Computed properties of Mo4Se4TeS3 (Cm)

Mo4Se4TeS3 was modelled from MoSeTe (P-6m2; itself made from MoSe2 by substitution) by replacing 75% of the Te by S in an ordered pattern.

How was it computed?
The geometry is from PBE+D3(BJ) (420 eV cutoff) under symmetry constraints. Single-point runs followed with the hybrid PBE0. Values from the machine-learned potential PET-OMAD-S+D3(BJ) follow a separate relaxation.

Computing times, on virtual CPUs of a shared Intel Xeon (Granite Rapids) server
Method | k-points | One run
PBE+D3(BJ) | 8×5×8 | 4 min on 4 CPUs
r2SCAN+D3(BJ)-ATM | 8×5×8 | 8 min on 2 CPUs
PBE0 | 4×3×4 | 4.6 min on 6 CPUs
PET-OMAD-S+D3(BJ) | n/a | under 1 s on 1 CPU
One run is the wall time to compute the 12-atom cell from scratch, at fixed geometry with those k-points, plus any analysis of its bands, orbitals and charges, which differs between methods.

The PBE0 k-mesh misses a band edge, which was reached by a step of 0.24 eV along the PBE+D3(BJ) bands. Spin-orbit coupling is left out of the properties listed below, though the crystal holds Te. The formation energy's elemental references include the S8 molecule.

Where are the atoms?
The crystal is monoclinic (Cm). Its primitive cell in extended XYZ format, in Å:
12
Lattice="0 3.2556 0 1.2071 0 -5.49 -13.0434 -1.6279 -0.0002" pbc="T T T"
Se -0.76 0 -4.012
Se -1.379 1.628 -1.248
Se -11.121 0 -0.536
Se -10.527 1.628 -3.278
Mo -5.555 0 -5.104
Mo -6.164 1.628 -2.285
Mo -11.76 1.628 -5.476
Mo -12.375 0 -2.725
S -7.872 0 -1.75
S -7.211 1.628 -4.464
S -4.857 0 -1.074
Te -3.876 1.628 -3.736

What is known of its stability?
At 0 K, PET-OMAD-S+D3(BJ) finds no imaginary vibration in a supercell of 24 atoms.

What does the calculation predict?
Method | Band gap (eV) | Formation energy (eV/atom) | Volume per atom (Å³) | Bulk modulus (GPa)
PBE+D3(BJ) | 0.58 | −0.741 | 19.43 | n/a
PBE0 | 1.71 | n/a | n/a | n/a
PET-OMAD-S+D3(BJ) | n/a | −0.778 | 18.35 | 72

In PBE+D3(BJ) the gap is indirect; the conduction edge is mainly Mo d.